Relaxed structures: WMoSeTe3

In a sheet of WMoSeTe3, one Te atom in 18 (site 1 of 3) was replaced by S or Bi. All runs used one cell of 36 atoms, in which the atoms and the in-plane lattice relaxed.

A sheet of WMoSeTe3, relaxed in r2SCAN:
36
Lattice="10.4881 6.0569 0 -10.4881 6.0569 0 0 0 16.7252" pbc="T T F"
Te -8.74 6.542 6.541
Te -5.244 6.542 6.541
Te -1.748 6.542 6.541
Te 1.748 6.542 6.541
Te 5.244 6.542 6.541
Te 8.74 6.542 6.541
Te -3.496 3.521 6.6
Te 0 3.521 6.6
Te 3.496 3.521 6.6
Te -3.496 9.578 6.6
Te 0 9.578 6.6
Te 3.496 9.578 6.6
Mo -1.748 2.476 8.39
Mo 1.748 2.476 8.39
W -6.992 5.567 8.392
W -3.496 5.567 8.392
W 0 5.567 8.392
W 3.496 5.567 8.392
W 6.992 5.567 8.392
Mo -5.244 8.533 8.39
Mo -1.748 8.533 8.39
Mo 1.748 8.533 8.39
Mo 5.244 8.533 8.39
W 0 11.623 8.392
Se -8.74 6.538 9.975
Se -5.244 6.538 9.975
Se -1.748 6.538 9.975
Se 1.748 6.538 9.975
Se 5.244 6.538 9.975
Se 8.74 6.538 9.975
Te -3.496 3.52 10.203
Te 0 3.52 10.203
Te 3.496 3.52 10.203
Te -3.496 9.577 10.203
Te 0 9.577 10.203
Te 3.496 9.577 10.203

S substituting for Te (site 1 of 3) in a sheet of WMoSeTe3, 1 in 18, relaxed in r2SCAN:
36
Lattice="10.4356 6.0223 0 -10.4356 6.0223 0 0 0 16.7252" pbc="T T F"
Te -5.212 6.501 6.506
Te -1.707 6.455 6.534
Te 1.707 6.455 6.534
Te 5.212 6.501 6.506
Te -8.72 6.559 6.533
Te 8.72 6.559 6.533
Te -3.426 3.495 6.589
Te 3.426 3.495 6.589
Te -3.477 9.524 6.57
Te 0 9.528 6.562
Te 3.477 9.524 6.57
S 0 3.51 6.996
Mo -1.667 2.509 8.414
Mo 1.667 2.509 8.414
W 0 5.442 8.413
W -6.959 5.548 8.363
W -3.482 5.532 8.381
W 3.482 5.532 8.381
W 6.959 5.548 8.363
Mo -5.228 8.48 8.361
Mo -1.728 8.477 8.362
Mo 1.728 8.477 8.362
Mo 5.228 8.48 8.361
W 0 11.554 8.379
Se -8.699 6.506 9.963
Se -5.225 6.506 9.96
Se -1.737 6.495 9.963
Se 1.737 6.495 9.963
Se 5.225 6.506 9.96
Se 8.699 6.506 9.963
Te -3.48 3.499 10.196
Te 3.48 3.499 10.196
Te -3.478 9.523 10.17
Te 0 9.513 10.189
Te 3.478 9.523 10.17
Te 0 3.496 10.338

S substituting for Te (site 1 of 3) in a sheet of WMoSeTe3, 1 in 18, relaxed in PBEsol:
36
Lattice="10.2572 5.9161 0 -10.2572 5.9161 0 0 0 16.7252" pbc="T T F"
Te -1.68 6.347 6.521
Te 1.68 6.347 6.521
Te -8.569 6.442 6.519
Te -5.123 6.388 6.495
Te 5.123 6.388 6.495
Te 8.569 6.442 6.519
Te 0 9.358 6.548
Te -3.371 3.431 6.573
Te 3.371 3.431 6.573
Te -3.418 9.353 6.554
Te 3.418 9.353 6.554
S 0 3.444 6.978
Mo -1.643 2.461 8.408
Mo 1.643 2.461 8.408
W -6.841 5.449 8.367
W -3.423 5.435 8.385
W 0 5.353 8.411
W 3.423 5.435 8.385
W 6.841 5.449 8.367
Mo -5.138 8.332 8.361
Mo -1.701 8.328 8.362
Mo 1.701 8.328 8.362
Mo 5.138 8.332 8.361
W 0 11.351 8.383
Se -8.549 6.394 9.982
Se -5.137 6.395 9.978
Se -1.707 6.386 9.981
Se 1.707 6.386 9.981
Se 5.137 6.395 9.978
Se 8.549 6.394 9.982
Te -3.421 3.433 10.206
Te 3.421 3.433 10.206
Te 0 9.34 10.199
Te -3.418 9.351 10.183
Te 3.418 9.351 10.183
Te 0 3.431 10.334

Bi substituting for Te (site 1 of 3) in a sheet of WMoSeTe3, 1 in 18, relaxed in r2SCAN:
36
Lattice="10.4802 6.0527 0 -10.4802 6.0527 0 0 0 16.7252" pbc="T T F"
Bi 0 3.512 6.374
Te -5.236 6.536 6.547
Te -1.736 6.522 6.547
Te 1.736 6.522 6.547
Te 5.236 6.536 6.547
Te -8.74 6.554 6.545
Te 8.74 6.554 6.545
Te -3.474 3.517 6.607
Te 3.474 3.517 6.607
Te -3.493 9.572 6.6
Te 0 9.577 6.612
Te 3.493 9.572 6.6
Mo -1.724 2.486 8.405
Mo 1.724 2.486 8.405
W 0 5.535 8.405
W -6.989 5.565 8.394
W -3.485 5.561 8.396
W 3.485 5.561 8.396
W 6.989 5.565 8.394
Mo -5.241 8.529 8.394
Mo -1.752 8.52 8.394
Mo 1.752 8.52 8.394
Mo 5.241 8.529 8.394
W 0 11.632 8.399
Se -8.73 6.536 9.985
Se -5.237 6.532 9.977
Se -1.742 6.53 9.984
Se 1.742 6.53 9.984
Se 5.237 6.532 9.977
Se 8.73 6.536 9.985
Te -3.492 3.514 10.211
Te 0 3.518 10.221
Te 3.492 3.514 10.211
Te -3.493 9.572 10.209
Te 0 9.575 10.202
Te 3.493 9.572 10.209

Bi substituting for Te (site 1 of 3) in a sheet of WMoSeTe3, 1 in 18, relaxed in PBEsol:
36
Lattice="10.2817 5.9324 0 -10.2817 5.9324 0 0 0 16.7252" pbc="T T F"
Bi 0 3.439 6.319
Te -8.572 6.428 6.534
Te -5.133 6.406 6.535
Te -1.7 6.396 6.533
Te 1.7 6.396 6.533
Te 5.133 6.406 6.535
Te 8.572 6.428 6.534
Te -3.409 3.443 6.585
Te 3.409 3.443 6.585
Te -3.425 9.378 6.581
Te 0 9.389 6.592
Te 3.425 9.378 6.581
Mo -1.678 2.451 8.403
Mo 1.678 2.451 8.403
W -3.41 5.442 8.402
W 0 5.405 8.408
W 3.41 5.442 8.402
W -6.854 5.451 8.4
W 6.854 5.451 8.4
Mo -5.141 8.36 8.394
Mo -1.714 8.356 8.395
Mo 1.714 8.356 8.395
Mo 5.141 8.36 8.394
W 0 11.404 8.405
Se -8.561 6.418 9.999
Se -5.133 6.404 9.994
Se -1.699 6.405 10.001
Se 1.699 6.405 10.001
Se 5.133 6.404 9.994
Se 8.561 6.418 9.999
Te -3.423 3.433 10.225
Te 3.423 3.433 10.225
Te -3.427 9.376 10.225
Te 0 9.384 10.219
Te 3.427 9.376 10.225
Te 0 3.444 10.254
